Computed properties of Pb2CoMgO4 (P4/mmm)

Pb2CoMgO4 was derived from Pb2CuHgO4 (P4/mmm; itself made from HgBa2CuO4 by substitution) by replacing Cu by Co, then replacing Hg by Mg.

How was it computed?
We optimised the atoms and lattice with plane-wave PBEsol in Quantum ESPRESSO, keeping the symmetry. We then ran r2SCAN (our DFT code) on the result. For comparison we relaxed it with the machine-learned potential MACE-MPA-0 and rVV10 (our DFT code).

Computing times, on virtual CPUs of a shared Intel Xeon (Granite Rapids) server
Method | k-points | One run
PBEsol (Quantum ESPRESSO) | 10×10×4 | not given
rVV10 (our DFT code) | 10×10×4 | 2 min on 1 CPU
r2SCAN (our DFT code) | 10×10×4 | 1.9 min on 2 CPUs
MACE-MPA-0 | n/a | under 1 s on 1 CPU
One run is the wall time to compute the 8-atom cell from scratch, at fixed geometry with those k-points, plus any analysis of its bands, orbitals and charges, which differs between methods.

The cell's proportions changed by 31% as it relaxed. A machine-learned potential finds that this structure, once disturbed, distorts and gains at least 240 meV per atom. The density of states is a broadened average over interpolated bands, and can be 20% or more from the value at the Fermi level itself. PBEsol often misses the gap of magnetic compounds like this one. The spins were started parallel, and another order may lie lower.

Where are the atoms?
Tetragonal, P4/mmm (No. 123), with a = 3.882 Å, c = 7.558 Å
O 2g (0, 0, 0.247), 2e (0, 1/2, 1/2)
Co 1b (0, 0, 1/2)
Mg 1a (0, 0, 0)
Pb 2h (1/2, 1/2, 0.284)

What does the calculation predict?
Property | PBEsol | MACE-MPA-0 | r2SCAN | rVV10
Formation energy (eV/atom) | −1.060 | n/a | n/a | −1.168
Spin moment per atom (μB) | 0.07 | n/a | 0.05 | 0.07
Volume per atom (Å³) | 14.24 | 16.06 | n/a | 15.16
Density of states at E_F (states/eV per atom) | 0.42 | n/a | 0.27 | 0.40

It has no band gap in PBEsol, and the states at the Fermi level are mainly Co d and O p.

What is known of its stability?
At 0 K, MACE-MPA-0 finds it unstable, with imaginary vibration at the zone centre (down to 115i cm⁻¹).